Relaxed structures: GaAl5As6

In GaAl5As6, one Al atom in 10 (site 1 of 3) was replaced by B, Zn or Cd. All runs used one cell of 24 atoms, in which the atoms and the lattice relaxed.

B substituting for Al (site 1 of 3) in GaAl5As6 (C222), 1 in 10, relaxed in r2SCAN (VASP):
24
Lattice="5.61 -0.0003 5.6138 -5.6079 0.0003 5.6117 2.8049 -8.3903 0.0005" pbc="T T T"
As 1.362 -6.897 1.44
As 1.387 -1.383 1.389
Al -0.002 -2.79 2.805
Al 2.811 -5.531 2.866
Al 2.797 -0.06 2.86
As -1.399 -6.99 4.155
As 4.211 -6.991 4.209
As -1.403 -1.397 4.204
As 1.536 -4.044 4.359
As 4.07 -1.547 4.353
Ga 8.341 -8.368 5.617
Al 0.068 -5.618 5.616
Al 5.548 -5.53 5.609
Al -2.803 -2.796 5.608
B 2.805 -2.791 5.623
Ga 0.069 -0.069 5.612
As 4.063 -4.034 6.882
As 1.552 -1.559 6.888
As 1.438 -7.081 7.046
As -1.385 -4.214 7.002
Al 2.805 -5.559 8.359
Al 0.005 -2.807 8.419
Al 2.811 -0.037 8.366
As 1.409 -4.202 9.816

B substituting for Al (site 1 of 3) in GaAl5As6 (C222), 1 in 10, relaxed in PBEsol (VASP):
24
Lattice="5.6108 -0.0007 5.6168 -5.6084 0.0007 5.6144 2.8058 -8.3845 0.0006" pbc="T T T"
As 1.361 -6.885 1.443
As 1.38 -1.378 1.385
Al -0.002 -2.794 2.807
Al 2.811 -5.52 2.873
Al 2.798 -0.068 2.864
As -1.402 -6.987 4.157
As 4.21 -6.988 4.21
As -1.401 -1.394 4.207
As 1.546 -4.029 4.372
As 4.064 -1.553 4.368
Ga 8.335 -8.357 5.62
Al 0.079 -5.621 5.618
Al 5.542 -5.521 5.614
Al -2.803 -2.795 5.612
B 2.806 -2.786 5.627
Ga 0.076 -0.074 5.613
As 4.053 -4.019 6.877
As 1.558 -1.566 6.882
As 1.447 -7.09 7.049
As -1.38 -4.214 7.003
Al 2.808 -5.553 8.357
Al 0.005 -2.798 8.424
Al 2.809 -0.04 8.367
As 1.41 -4.201 9.819

Zn substituting for Al (site 1 of 3) in GaAl5As6 (C222), 1 in 10, relaxed in r2SCAN (VASP):
24
Lattice="5.6534 -0.0085 5.6626 -5.6438 0.0082 5.653 2.8367 -8.5734 0.0027" pbc="T T T"
As 1.428 -7.157 1.41
As 1.416 -1.436 1.417
Al 2.822 -5.717 2.835
Al 0.006 -2.87 2.83
As 4.251 -7.144 4.242
As 1.429 -4.286 4.238
As -1.406 -1.429 4.238
As 4.234 -1.431 4.243
As -1.393 -7.134 4.251
Al 0.019 -5.692 5.65
Al 5.659 -5.723 5.676
Al -2.817 -2.852 5.655
Zn 2.834 -2.868 5.676
Ga 0.006 0 5.671
As 1.421 -7.123 7.07
As -1.404 -4.278 7.073
As 4.25 -4.3 7.073
As 1.422 -1.42 7.068
Al 2.855 -5.715 8.489
Al 0.01 -2.852 8.488
Al -2.808 0.002 8.485
Al 2.821 -0.009 8.491
As 1.426 -4.287 9.898
Ga 0.006 -0.016 11.305

Zn substituting for Al (site 1 of 3) in GaAl5As6 (C222), 1 in 10, relaxed in PBEsol (VASP):
24
Lattice="5.6587 -0.0117 5.6649 -5.6572 0.0113 5.6633 2.8463 -8.553 0.0007" pbc="T T T"
As 1.436 -7.143 1.406
As 1.416 -1.431 1.416
Al 2.828 -5.703 2.839
Al 0.004 -2.867 2.834
As 4.257 -7.132 4.248
As 1.438 -4.269 4.248
As -1.406 -1.421 4.246
As -1.399 -7.12 4.258
As 4.23 -1.441 4.255
Al 0.018 -5.677 5.657
Al 5.667 -5.708 5.681
Zn 2.835 -2.86 5.674
Al -2.823 -2.843 5.664
Ga 0.005 -0.002 5.684
Ga 5.652 -0.033 5.653
As 1.426 -7.11 7.074
As -1.406 -4.265 7.085
As 4.244 -4.28 7.067
As 1.429 -1.429 7.061
Al 2.858 -5.699 8.496
Al 0.009 -2.829 8.498
Al -2.817 0.003 8.501
Al 2.817 -0.012 8.497
As 1.422 -4.276 9.905

Cd substituting for Al (site 1 of 3) in GaAl5As6 (C222), 1 in 10, relaxed in r2SCAN (VASP):
24
Lattice="5.6806 -0.0052 5.6883 -5.6601 0.0043 5.6678 2.8423 -8.6601 0.0059" pbc="T T T"
As 1.447 -7.265 1.403
As 1.431 -1.458 1.427
Al 2.838 -5.804 2.815
Al 0.008 -2.885 2.84
Al 0.009 -8.635 2.871
As 1.367 -4.418 4.171
As 4.324 -1.353 4.178
As -1.4 -7.208 4.298
As 4.266 -7.214 4.26
As -1.411 -1.442 4.257
Ga 2.82 -8.625 5.692
Al 5.71 -5.811 5.697
Al -0.005 -5.741 5.672
Al -2.823 -2.883 5.673
Cd 2.848 -2.902 5.695
Ga -5.632 -0.024 5.663
As 1.412 -7.157 7.088
As -1.413 -4.316 7.098
As 4.346 -4.439 7.181
As 1.355 -1.332 7.174
Al 0.023 -8.631 8.487
Al 0.016 -2.907 8.517
Al 2.866 -5.799 8.553
As 1.441 -4.333 9.943

Cd substituting for Al (site 1 of 3) in GaAl5As6 (C222), 1 in 10, relaxed in PBEsol (VASP):
24
Lattice="5.6798 -0.0049 5.6863 -5.6662 0.0043 5.6727 2.8434 -8.6497 0.0039" pbc="T T T"
As 1.449 -7.259 1.399
As 1.429 -1.455 1.425
Al 2.837 -5.797 2.815
Al 0.005 -2.88 2.84
Al 0.005 -8.624 2.868
As 1.372 -4.403 4.179
As 4.314 -1.364 4.193
As -1.406 -7.203 4.303
As 4.262 -7.209 4.261
As -1.412 -1.437 4.26
Ga 2.82 -8.617 5.692
Al 5.711 -5.802 5.693
Al -0.01 -5.731 5.675
Al -2.828 -2.879 5.674
Cd 2.845 -2.899 5.697
Ga -5.64 -0.028 5.666
As 1.411 -7.153 7.086
As -1.418 -4.307 7.104
As 4.337 -4.426 7.172
As 1.361 -1.34 7.159
Al 0.02 -8.623 8.492
Al 0.013 -2.891 8.519
Al 2.862 -5.793 8.552
As 1.435 -4.326 9.94
